Relaxed structures: OsRuP4

Films of OsRuP4 with (110) faces were cut to different thicknesses. Each has the bulk's composition, and bare surfaces. Indices refer to the conventional cell of the ordered crystal (P2/m). The in-plane lattice was held at the bulk's, and all atoms relaxed.

The (110) surface of OsRuP4 (P2/m), 5.0 Å film, relaxed in r2SCAN:
12
Lattice="5.9057 -0.0004 0 -0.005 5.8841 0 0 0 16.3331" pbc="T T F"
P 4.188 1.946 6.685
P 2.557 0.315 6.809
P 5.544 4.782 6.946
P 1.197 3.242 7.015
Os 3.386 4.02 7.223
Ru 0.338 1.065 7.38
Ru 5.567 3.225 8.953
Os 2.52 0.269 9.11
P 4.708 1.047 9.319
P 0.357 5.392 9.387
P 3.348 3.974 9.524
P 1.718 2.343 9.648

The (110) surface of OsRuP4 (P2/m), 5.0 Å film, relaxed in PBEsol:
12
Lattice="5.8789 -0.0001 0 -0.0047 5.8588 0 0 0 16.3331" pbc="T T F"
P 4.173 1.928 6.742
P 2.535 0.299 6.785
P 5.513 4.769 6.943
P 1.198 3.223 7.02
Os 3.366 4.004 7.245
Ru 0.346 1.057 7.386
Ru 5.532 3.214 8.947
Os 2.513 0.267 9.089
P 4.681 1.048 9.313
P 0.361 5.361 9.39
P 3.344 3.972 9.548
P 1.706 2.344 9.591

The (110) surface of OsRuP4 (P2/m), 7.5 Å film, relaxed in r2SCAN:
18
Lattice="5.9057 -0.0004 0 -0.005 5.8841 0 0 0 18.846" pbc="T T F"
P 3.722 2.051 6.571
P 5.124 4.992 6.616
Ru 5.842 1.273 6.956
Os 3.027 4.199 6.978
P 2.198 0.532 7.157
P 0.767 3.487 7.182
P 5.153 0.64 9.015
P 3.712 3.583 9.045
Ru 0 2.86 9.423
Os 2.95 5.802 9.423
P 2.193 2.136 9.801
P 0.752 5.08 9.831
P 5.139 2.232 11.664
P 3.707 5.187 11.689
Os 2.878 1.52 11.868
Ru 0.063 4.447 11.89
P 0.781 0.727 12.23
P 2.183 3.668 12.275

The (110) surface of OsRuP4 (P2/m), 7.5 Å film, relaxed in PBEsol:
18
Lattice="5.8789 -0.0001 0 -0.0047 5.8588 0 0 0 18.846" pbc="T T F"
P 3.719 2.07 6.621
P 5.101 5.01 6.644
Ru 5.824 1.3 6.98
Os 3.009 4.213 7
P 2.179 0.553 7.176
P 0.772 3.497 7.207
P 5.124 0.643 9.027
P 3.707 3.566 9.054
Ru 0 2.847 9.423
Os 2.937 5.777 9.423
P 2.172 2.129 9.792
P 0.755 5.052 9.819
P 5.107 2.198 11.639
P 3.7 5.142 11.67
Os 2.87 1.482 11.846
Ru 0.055 4.395 11.867
P 0.778 0.685 12.202
P 2.16 3.625 12.225

The (110) surface of OsRuP4 (P2/m), 10.1 Å film, relaxed in r2SCAN:
24
Lattice="5.9057 -0.0004 0 -0.005 5.8841 0 0 0 21.359" pbc="T T F"
P 3.716 2.019 6.559
P 5.131 4.957 6.588
Ru 5.842 1.24 6.934
Os 3.027 4.168 6.97
P 2.189 0.507 7.132
P 0.768 3.459 7.151
P 5.149 0.628 8.997
P 3.716 3.56 9.031
Ru 0.015 2.853 9.426
Os 2.935 5.809 9.409
P 2.215 2.117 9.839
P 0.732 5.065 9.828
P 5.173 2.084 11.531
P 3.691 5.032 11.52
Os 2.97 1.34 11.95
Ru 5.891 4.297 11.933
P 2.19 3.589 12.328
P 0.761 0.637 12.362
P 3.722 0.758 14.227
P 5.138 3.69 14.208
Ru 0.068 0.025 14.425
Os 2.878 2.981 14.389
P 0.774 2.193 14.771
P 2.189 5.13 14.8

The (110) surface of OsRuP4 (P2/m), 10.1 Å film, relaxed in PBEsol:
24
Lattice="5.8789 -0.0001 0 -0.0047 5.8588 0 0 0 21.359" pbc="T T F"
P 3.714 2.058 6.618
P 5.107 4.993 6.641
Ru 5.825 1.288 6.976
Os 3.012 4.2 7.01
P 2.171 0.543 7.159
P 0.779 3.486 7.197
P 5.115 0.646 9.02
P 3.715 3.561 9.057
Ru 0.019 2.853 9.437
Os 2.918 5.799 9.418
P 2.197 2.124 9.845
P 0.733 5.054 9.831
P 5.145 2.065 11.528
P 3.682 4.995 11.514
Os 2.961 1.319 11.941
Ru 5.86 4.266 11.922
P 0.769 0.614 12.339
P 2.164 3.558 12.302
P 3.712 0.717 14.2
P 5.1 3.633 14.162
Os 2.866 2.918 14.349
Ru 0.054 5.831 14.383
P 0.772 2.126 14.718
P 2.165 5.061 14.741

The (110) surface of OsRuP4 (P2/m), 12.6 Å film, relaxed in r2SCAN:
30
Lattice="5.9057 -0.0004 0 -0.005 5.8841 0 0 0 23.872" pbc="T T F"
P 3.715 2.007 6.546
P 5.124 4.944 6.586
Ru 5.838 1.226 6.921
Os 3.022 4.156 6.954
P 2.186 0.498 7.132
P 0.763 3.444 7.136
P 5.152 0.614 8.99
P 3.714 3.549 9.018
Ru 0.011 2.841 9.41
Os 2.935 5.79 9.403
P 2.203 2.108 9.813
P 0.74 5.054 9.816
P 5.165 2.074 11.517
P 3.696 5.014 11.515
Os 2.955 1.347 11.936
Ru 0 4.29 11.936
P 0.745 0.621 12.355
P 2.209 3.565 12.357
P 3.707 0.587 14.059
P 5.165 3.525 14.056
Os 2.97 2.788 14.469
Ru 5.894 5.738 14.462
P 0.758 2.081 14.882
P 2.192 5.03 14.854
P 3.724 2.197 16.74
P 5.142 5.135 16.736
Os 2.883 4.423 16.918
Ru 0.072 1.469 16.95
P 2.195 0.687 17.326
P 0.781 3.635 17.286

The (110) surface of OsRuP4 (P2/m), 12.6 Å film, relaxed in PBEsol:
30
Lattice="5.8789 -0.0001 0 -0.0047 5.8588 0 0 0 23.872" pbc="T T F"
P 3.713 2.047 6.612
P 5.104 4.981 6.64
Ru 5.822 1.275 6.971
Os 3.008 4.189 6.997
P 2.169 0.539 7.173
P 0.774 3.475 7.189
P 5.12 0.64 9.023
P 3.711 3.557 9.051
Ru 0.014 2.851 9.434
Os 2.923 5.788 9.425
P 2.185 2.123 9.829
P 0.744 5.051 9.832
P 5.134 2.068 11.523
P 3.691 4.992 11.522
Os 2.942 1.342 11.936
Ru 0 4.271 11.936
P 0.749 0.615 12.349
P 2.188 3.55 12.35
P 3.698 0.561 14.043
P 5.135 3.491 14.04
Os 2.956 2.754 14.447
Ru 5.865 5.691 14.438
P 0.763 2.044 14.849
P 2.168 4.985 14.821
P 3.714 2.144 16.699
P 5.105 5.067 16.683
Ru 0.062 1.409 16.901
Os 2.871 4.353 16.875
P 0.775 3.561 17.232
P 2.17 0.637 17.26
